Relaxed structures: GeSi3O8

The amount of F in GeSi3O8 was varied, by putting it in place of one O atom (site 1 of 3) in cells of 36, 24 and 12 atoms. In each cell the atoms and the lattice relaxed.

GeSi3O8 (C2/m), relaxed in PBE:
{"group": "C2/m", "cell": {"a": 8.58, "b": 5.494, "c": 4.302, "beta": 90.49}, "sites": [["Ge", "2d", 0, 0.5, 0.5], ["O", "4i", 0.1544, 0.5, 0.1772], ["O", "4i", 0.1561, 0, 0.198], ["O", "8j", 0.0989, 0.2377, 0.6972], ["Si", "2c", 0, 0, 0.5], ["Si", "4e", 0.25, 0.25, 0]]}

F substituting for O (site 1 of 3) in GeSi3O8 (C2/m), 4.17% F, relaxed in PBE:
36
Lattice="-4.3088 2.7611 -4.329 4.3373 2.7677 -4.3535 0.008 -5.5413 -4.3491" pbc="T T T"
Si 0.034 -0.008 -10.854
Ge 0.041 2.74 -10.85
O 0.879 -1.317 -10.01
O 0.877 1.293 -9.998
O -1.361 -0.016 -9.561
Si -2.258 -1.402 -8.803
Si 2.187 -1.4 -8.682
Si 2.168 1.357 -8.674
O 1.41 -2.774 -7.958
O -2.987 -0.025 -7.949
O 1.351 2.749 -7.935
O -2.921 -2.764 -7.818
O 1.33 -0.011 -7.795
O 3.501 -1.465 -7.372
F -0.882 -1.126 -7.422
O -0.812 4.225 -7.364
O -0.827 1.325 -7.331
Ge 0.03 -2.834 -6.498
Ge 0.023 2.787 -6.515
Si 0.082 0.069 -6.437
O 0.855 -4.312 -5.687
O -3.433 1.423 -5.669
O 0.879 -1.24 -5.634
O 0.89 1.36 -5.636
O -1.337 -0.029 -5.22
O 3.02 2.757 -5.223
O 3.025 0.003 -5.104
O -1.301 2.787 -5.072
O -1.375 -2.789 -5.047
Si 2.165 -1.371 -4.349
Si -2.124 1.359 -4.33
Si 2.212 1.394 -4.349
O 1.383 0.001 -3.481
O -0.863 1.206 -3.068
O -0.851 -1.358 -3.024
Si -0.017 -0.053 -2.202

F substituting for O (site 1 of 3) in GeSi3O8 (C2/m), 6.25% F, relaxed in PBE:
24
Lattice="-0.0062 -5.5538 -0.0076 4.3325 2.7878 4.3619 -4.3437 2.7781 4.3794" pbc="T T T"
O -0.859 -4.241 1.332
O -0.853 -1.323 1.334
Ge -0.004 -2.778 2.181
Si -0.006 -0.001 2.189
O 0.855 -1.318 3.024
O 0.84 1.317 3.045
O 3.005 -2.791 3.464
O -1.394 -0.011 3.485
O -1.317 -2.746 3.642
O 2.948 -0.005 3.657
Si -2.277 -1.385 4.271
Si 2.157 -1.392 4.365
Si -2.151 1.394 4.399
Si 2.165 1.386 4.364
O -3.035 -0.009 5.108
O 1.385 2.774 5.085
O 1.309 -0.011 5.251
O -2.949 2.808 5.263
F -0.929 -1.159 5.625
O -0.876 1.238 5.685
Si 0.033 0.038 6.594
Ge 0.014 2.748 6.585
O 0.856 1.292 7.417
O 0.875 4.32 7.439

F substituting for O (site 1 of 3) in GeSi3O8 (C2/m), 12.5% F, relaxed in PBE:
12
Lattice="0.006 0.0183 4.4497 4.3862 -2.7938 -0.0061 4.3992 2.8137 0.0175" pbc="T T T"
Si 2.227 -1.411 0.038
O 5.777 -0.015 0.693
O 1.373 0.021 0.925
O 3.52 -1.555 1.343
F 3.528 1.649 1.322
Si 0.045 0.032 2.266
Ge 4.427 -0.015 2.274
O 5.252 -1.507 3.111
O 5.295 1.572 3.122
O 7.413 -0.011 3.529
O 3.029 0.043 3.8
Si 6.462 -1.387 4.325
